Relaxed structures: MoReS4

In a sheet of MoReS4, every Mo atom was replaced by Ti or V. Each began in the structure of MoReS4, and the atoms and the in-plane lattice relaxed within its symmetry.

A sheet of TiReS4, relaxed in PBEsol (ABINIT):
6
Lattice="5.5608 0 0 0 3.1589 0 0 0 16.2789" pbc="T T F"
S 1.866 0 6.602
S 4.596 1.579 6.638
Re 3.676 0 8.139
Ti 0.969 1.579 8.139
S 4.596 1.579 9.641
S 1.866 0 9.677

A sheet of VReS4, relaxed in PBEsol (ABINIT):
6
Lattice="5.3551 0 0 0 3.084 0 0 0 16.2617" pbc="T T F"
S 1.755 0 6.611
S 4.484 1.542 6.607
Re 3.552 0 8.131
V 0.887 1.542 8.131
S 1.755 0 9.651
S 4.484 1.542 9.655

A sheet of VReS4, held on the lattice of MoReS4, relaxed in PBEsol (ABINIT):
6
Lattice="5.4613 0 0 0 3.0866 0 0 0 16.2735" pbc="T T F"
S 1.794 0 6.627
S 4.573 1.543 6.621
Re 3.619 0 8.136
V 0.9 1.543 8.136
S 1.794 0 9.645
S 4.573 1.543 9.651
